Crystal record: TmV4Co4Ni4 (I4/mmm)

The starting structure is that of SmMn4Co8 (I4/mmm), with Sm replaced by Tm, Mn replaced by V, and the Co on one of its sites replaced by Ni.

VASP relaxed the atoms and the lattice in PBE, with PBE PAW potentials (V_pv, Co, Ni_pv, Tm_3), a 520 eV cutoff, Gaussian smearing of 0.1 eV and 6×6×6 k-points along the computed cell's own vectors. The spins are collinear and spin–orbit coupling is left out, so no moment has an orbital part. An atom's moment is the part within a sphere round it, so the atoms' moments needn't add up to the cell's.

Computing times, on virtual CPUs of a shared Intel Xeon server
Method | k-points | Work | Runs | Total CPU time
PBE (VASP) | 6×6×6 | 1 cell of 13 atoms, relaxed | 6 | 23 h
A total includes any relaxation, mostly from another method's geometry, and further runs for band edges, spin states, other properties or references, whose cells and meshes can differ.

The 4f electrons of Tm are frozen in the core, as in Tm³⁺, so no computed moment includes theirs. By Hund's rules the free ion has 7 μB, from spin and orbit together, and a crystal's field can lower that. The PBE formation energy is against the pure elements, each relaxed by the same method, and has no fitted corrections. In a test on known compounds, such values lay typically 0.05 eV per atom from measured enthalpies, and over 0.18 in one case of ten. It doesn't show whether the crystal is stable against other compounds.

Net spin moment of the 13-atom cell, without the 4f electrons of Tm: PBE gives 0.11 μB
Formation energy: PBE gives −0.105 eV/atom
Volume: PBE gives 12.68 Å³ per atom

In PBE the state given has no atom with a moment of 0.1 μB or more, and no gap or one of under 0.1 eV. Its spins started with sizes of 2.5 μB on V, 2.5 μB on Co and 1.5 μB on Ni. The crystal was first relaxed from a start with parallel spins, and two other patterns of signs were then tried at that geometry. Both ended with much the same moments as the first. An order that wasn't tried may lie lower. The relaxation kept the symmetry of the atoms and their starting spins. Any distortions of under 0.02 Å were then averaged out.

The crystal is tetragonal, I4/mmm (No. 139), with a = 8.329 Å, c = 4.754 Å. These and the sites are of the conventional cell, and the computed one has 13 atoms.

Element | Site | Position | Spin moment in PBE, without the 4f electrons of Tm (μB)
V | 8f | 1/4, 1/4, 1/4 | 0.00
Co | 8j | 0, 0.2250, 1/2 | 0.03
Ni | 8i | 0, 0.3547, 0 | 0.01
Tm | 2a | 0, 0, 0 | 0.00